Magnetic moments of Pr2NiCuAl2 (Pm)

The starting structure is Materials Project mp-1219968.

VASP relaxed the atoms and the lattice in PBE, with PBE PAW potentials (Al, Ni_pv, Cu, Pr_3), a 520 eV cutoff, Gaussian smearing of 0.1 eV and 4×7×2 k-points along the computed cell's own vectors. The spins are collinear and spin–orbit coupling is left out, so no moment has an orbital part. An atom's moment is the part within a sphere round it, so the atoms' moments needn't add up to the cell's.

Computing times, on virtual CPUs of a shared Intel Xeon server
Method | k-points | Work | Runs | Total CPU time
PBE (VASP) | 4×7×2 | 1 cell of 18 atoms, relaxed | 7 | 7.3 h
A total includes any relaxation, mostly from another method's geometry, and further runs for band edges, spin states, other properties or references, whose cells and meshes can differ.

The 4f electrons of Pr are frozen in the core, as in Pr³⁺, so no computed moment includes theirs. By Hund's rules the free ion has 3.2 μB, from spin and orbit together, and a crystal's field can lower that. The PBE formation energy is against the pure elements, each relaxed by the same method, and has no fitted corrections. In a test on known compounds, such values lay typically 0.05 eV per atom from measured enthalpies, and over 0.18 in one case of ten. It doesn't show whether the crystal is stable against other compounds.

Net spin moment of the 18-atom cell, without the 4f electrons of Pr: PBE gives 0.00 μB
Formation energy: PBE gives −0.431 eV/atom
Volume: PBE gives 20.47 Å³ per atom

In PBE the state given has no atom with a moment of 0.1 μB or more, and no gap or one of under 0.1 eV. Its spins started with sizes of 1.5 μB on Ni. The crystal was first relaxed from a start with parallel spins, and two other patterns of signs were then tried at that geometry. Both ended with much the same moments as the first. An order that wasn't tried may lie lower. The relaxation kept the symmetry of the atoms and their starting spins. Any distortions of under 0.02 Å were then averaged out.

The crystal is monoclinic (Pm). Its 18-atom cell in extended XYZ format, in Å:
18
Lattice="7.1616 0 0.006 0 4.1426 0 -0.0132 0 12.4222" pbc="T T T"
Al 5.188 0 6.241
Al 1.582 0 12.413
Al 2.756 0 7.613
Al 6.353 0 1.375
Al 6.354 0 11.012
Al 2.778 0 4.843
Ni -0.012 2.071 12.408
Ni 3.578 2.071 6.228
Ni 7.148 0 8.296
Cu 3.587 0 2.068
Cu 3.558 0 10.338
Cu 0.011 0 4.155
Pr 0.598 2.071 6.279
Pr 4.183 2.071 12.407
Pr 1.426 2.071 9.814
Pr 5.068 2.071 3.66
Pr 5.105 2.071 8.767
Pr 1.473 2.071 2.566

Spin moments in μB, without the 4f electrons of Pr, in the same order of atoms:
PBE: 0.00 0.00 0.00 0.00 0.00 0.00 0.00 0.00 0.00 0.00 0.00 0.00 0.00 0.00 0.00 0.00 0.00 0.00